Relaxed structures: Ru2PtNiAl4

In Ru2PtNiAl4, every Pt atom was replaced by Ti, Fe, Mo or Ag. Each began in the structure of Ru2PtNiAl4, and the atoms and the lattice relaxed within its symmetry.

Ru2PtNiAl4 (P4mm), relaxed in HSEsol:
{"group": "P4mm", "cell": {"a": 2.997, "c": 11.46}, "sites": [["Al", "1b", 0.5, 0.5, 0.129], ["Al", "1b", 0.5, 0.5, 0.3725], ["Al", "1b", 0.5, 0.5, 0.6123], ["Al", "1b", 0.5, 0.5, 0.8861], ["Ni", "1a", 0, 0, 0.502], ["Pt", "1a", 0, 0, 0.7415], ["Ru", "1a", 0, 0, 0.2583], ["Ru", "1a", 0, 0, 0.9984]]}

Ru2TiNiAl4 (P4mm), relaxed in r2SCAN:
{"group": "P4mm", "cell": {"a": 2.976, "c": 12.34}, "sites": [["Al", "1b", 0.5, 0.5, 0.1335], ["Al", "1b", 0.5, 0.5, 0.3697], ["Al", "1b", 0.5, 0.5, 0.5965], ["Al", "1b", 0.5, 0.5, 0.9011], ["Ni", "1a", 0, 0, 0.4883], ["Ru", "1a", 0, 0, 0.0109], ["Ru", "1a", 0, 0, 0.2564], ["Ti", "1a", 0, 0, 0.7437]]}

Ru2TiNiAl4 (P4mm), relaxed in PBEsol:
{"group": "P4mm", "cell": {"a": 2.962, "c": 12.35}, "sites": [["Al", "1b", 0.5, 0.5, 0.1334], ["Al", "1b", 0.5, 0.5, 0.3705], ["Al", "1b", 0.5, 0.5, 0.5974], ["Al", "1b", 0.5, 0.5, 0.8994], ["Ni", "1a", 0, 0, 0.4883], ["Ru", "1a", 0, 0, 0.0108], ["Ru", "1a", 0, 0, 0.2564], ["Ti", "1a", 0, 0, 0.7439]]}

Ru2TiNiAl4 (P4mm), relaxed in HSE06:
{"group": "P4mm", "cell": {"a": 2.981, "c": 12.235}, "sites": [["Al", "1b", 0.5, 0.5, 0.1337], ["Al", "1b", 0.5, 0.5, 0.3663], ["Al", "1b", 0.5, 0.5, 0.5979], ["Al", "1b", 0.5, 0.5, 0.903], ["Ni", "1a", 0, 0, 0.4888], ["Ru", "1a", 0, 0, 0.0102], ["Ru", "1a", 0, 0, 0.2565], ["Ti", "1a", 0, 0, 0.7436]]}

Ru2TiNiAl4 (P4mm), relaxed in HSEsol:
{"group": "P4mm", "cell": {"a": 2.962, "c": 12.157}, "sites": [["Al", "1b", 0.5, 0.5, 0.1337], ["Al", "1b", 0.5, 0.5, 0.3669], ["Al", "1b", 0.5, 0.5, 0.5979], ["Al", "1b", 0.5, 0.5, 0.9024], ["Ni", "1a", 0, 0, 0.4889], ["Ru", "1a", 0, 0, 0.0101], ["Ru", "1a", 0, 0, 0.2566], ["Ti", "1a", 0, 0, 0.7435]]}

Ru2FeNiAl4 (P4mm), spin-polarized, relaxed in PBEsol:
{"group": "P4mm", "cell": {"a": 2.936, "c": 11.54}, "sites": [["Al", "1b", 0.5, 0.5, 0.1257], ["Al", "1b", 0.5, 0.5, 0.3814], ["Al", "1b", 0.5, 0.5, 0.628], ["Al", "1b", 0.5, 0.5, 0.865], ["Fe", "1a", 0, 0, 0.7429], ["Ni", "1a", 0, 0, 0.5057], ["Ru", "1a", 0, 0, 0.2575], ["Ru", "1a", 0, 0, 0.9938]]}

Ru2FeNiAl4 (P4mm), spin-polarized, relaxed in HSE06:
{"group": "P4mm", "cell": {"a": 3.035, "c": 11.206}, "sites": [["Al", "1b", 0.5, 0.5, 0.1263], ["Al", "1b", 0.5, 0.5, 0.3738], ["Al", "1b", 0.5, 0.5, 0.6219], ["Al", "1b", 0.5, 0.5, 0.877], ["Fe", "1a", 0, 0, 0.7458], ["Ni", "1a", 0, 0, 0.5098], ["Ru", "1a", 0, 0, 0.2575], ["Ru", "1a", 0, 0, 0.988]]}

Ru2FeNiAl4 (P4mm), spin-polarized, relaxed in HSEsol:
{"group": "P4mm", "cell": {"a": 3.013, "c": 11.131}, "sites": [["Al", "1b", 0.5, 0.5, 0.1262], ["Al", "1b", 0.5, 0.5, 0.3745], ["Al", "1b", 0.5, 0.5, 0.6221], ["Al", "1b", 0.5, 0.5, 0.876], ["Fe", "1a", 0, 0, 0.746], ["Ni", "1a", 0, 0, 0.5099], ["Ru", "1a", 0, 0, 0.2576], ["Ru", "1a", 0, 0, 0.9878]]}

Ru2MoNiAl4 (P4mm), unstable to distortion according to a learned potential, relaxed in PBEsol:
{"group": "P4mm", "cell": {"a": 2.95, "c": 12.203}, "sites": [["Al", "1b", 0.5, 0.5, 0.1322], ["Al", "1b", 0.5, 0.5, 0.3717], ["Al", "1b", 0.5, 0.5, 0.601], ["Al", "1b", 0.5, 0.5, 0.8937], ["Mo", "1a", 0, 0, 0.7457], ["Ni", "1a", 0, 0, 0.4914], ["Ru", "1a", 0, 0, 0.0079], ["Ru", "1a", 0, 0, 0.2563]]}

Ru2MoNiAl4 (P4mm), unstable to distortion according to a learned potential, relaxed in HSE06:
{"group": "P4mm", "cell": {"a": 2.948, "c": 12.237}, "sites": [["Al", "1b", 0.5, 0.5, 0.1331], ["Al", "1b", 0.5, 0.5, 0.3684], ["Al", "1b", 0.5, 0.5, 0.5973], ["Al", "1b", 0.5, 0.5, 0.8994], ["Mo", "1a", 0, 0, 0.7461], ["Ni", "1a", 0, 0, 0.4902], ["Ru", "1a", 0, 0, 0.0097], ["Ru", "1a", 0, 0, 0.2558]]}

Ru2MoNiAl4 (P4mm), unstable to distortion according to a learned potential, relaxed in HSEsol:
{"group": "P4mm", "cell": {"a": 2.93, "c": 12.162}, "sites": [["Al", "1b", 0.5, 0.5, 0.1331], ["Al", "1b", 0.5, 0.5, 0.3689], ["Al", "1b", 0.5, 0.5, 0.5971], ["Al", "1b", 0.5, 0.5, 0.8991], ["Mo", "1a", 0, 0, 0.746], ["Ni", "1a", 0, 0, 0.4902], ["Ru", "1a", 0, 0, 0.0097], ["Ru", "1a", 0, 0, 0.2559]]}

Ru2AgNiAl4 (P4mm), relaxed in PBEsol:
{"group": "P4mm", "cell": {"a": 2.978, "c": 12.201}, "sites": [["Ag", "1a", 0, 0, 0.7489], ["Al", "1b", 0.5, 0.5, 0.1318], ["Al", "1b", 0.5, 0.5, 0.3699], ["Al", "1b", 0.5, 0.5, 0.5996], ["Al", "1b", 0.5, 0.5, 0.8977], ["Ni", "1a", 0, 0, 0.4901], ["Ru", "1a", 0, 0, 0.0071], ["Ru", "1a", 0, 0, 0.2549]]}

Ru2AgNiAl4 (P4mm), relaxed in HSE06:
{"group": "P4mm", "cell": {"a": 2.989, "c": 12.216}, "sites": [["Ag", "1a", 0, 0, 0.7499], ["Al", "1b", 0.5, 0.5, 0.1328], ["Al", "1b", 0.5, 0.5, 0.3668], ["Al", "1b", 0.5, 0.5, 0.5964], ["Al", "1b", 0.5, 0.5, 0.9027], ["Ni", "1a", 0, 0, 0.4889], ["Ru", "1a", 0, 0, 0.0082], ["Ru", "1a", 0, 0, 0.2543]]}

Ru2AgNiAl4 (P4mm), relaxed in HSEsol:
{"group": "P4mm", "cell": {"a": 2.971, "c": 12.092}, "sites": [["Ag", "1a", 0, 0, 0.7495], ["Al", "1b", 0.5, 0.5, 0.1324], ["Al", "1b", 0.5, 0.5, 0.3678], ["Al", "1b", 0.5, 0.5, 0.5976], ["Al", "1b", 0.5, 0.5, 0.9009], ["Ni", "1a", 0, 0, 0.4899], ["Ru", "1a", 0, 0, 0.0074], ["Ru", "1a", 0, 0, 0.2545]]}
